LiZr3 (P63/mmc)

This crystal was modelled from MgZr3 (P63/mmc) by replacing Mg by Li.

How was it computed?
r2SCAN: meta-GGA DFT, gave the structure
HSE06: hybrid DFT, relaxed for itself
PBEsol: plane-wave DFT, relaxed for itself
PET-OMAD-S: machine-learned potential, relaxed for itself

Computing times, on virtual CPUs of a shared Intel Xeon server
Method | k-points | One run
r2SCAN | 7×7×8 | 56 s on 1 CPU
PBEsol | 7×7×8 | 32 s on 1 CPU
r2SCAN+SOC | 7×7×8 | 95 s on 2 CPUs
HSE06 | 6×6×7 | 67 s on 6 CPUs
PET-OMAD-S | n/a | under 1 s on 1 CPU
One run is the wall time to compute the 8-atom cell from scratch, at fixed geometry with those k-points, plus any analysis of its bands, orbitals and charges, which differs between methods.

HSE06 tends to make a metal's bands too wide and its moments too large, so a GGA is often nearer to measurement. The density of states is a broadened average over interpolated bands, and can be 20% or more from the value at the Fermi level itself. A review of the runs doubts the density of states, as the average over energy may be far from the value at the Fermi level itself, and can even change the other way.

Where are the atoms?
{"space_group": "P63/mmc (No. 194)", "abc_angstrom": [6.264, 6.264, 5.024], "angles": [90, 90, 120], "sites": [["Li", "2c", 0.3333, 0.6667, 0.25], ["Zr", "6h", 0.3418, 0.1709, 0.25]]}

What does the calculation predict?
Formation energy (eV/atom): r2SCAN gives 0.273, HSE06 gives 0.324, PBEsol gives 0.233, PET-OMAD-S gives 0.182
Volume per atom (Å³): r2SCAN gives 21.34, HSE06 gives 21.27, PBEsol gives 20.46, PET-OMAD-S gives 20.34
Bulk modulus (GPa): HSE06 gives 72, PBEsol gives 75, PET-OMAD-S gives 72
Density of states at E_F (states/eV per atom): r2SCAN gives 1.22, HSE06 gives 1.04, PBEsol gives 1.27
Shear modulus (GPa): PBEsol gives 26, PET-OMAD-S gives 30
Debye temperature from elasticity (K): PBEsol gives 259, PET-OMAD-S gives 279
Highest phonon at Γ (cm⁻¹): HSE06 gives 384, PBEsol gives 378, PET-OMAD-S gives 392

It has no band gap in r2SCAN, and the states at the Fermi level are mainly Zr d. It has none in HSE06 either.

What is known of its stability?
At 0 K, PBEsol finds it unstable, with imaginary vibration at the zone centre (down to 47i cm⁻¹). In r2SCAN it is unstable against its elements.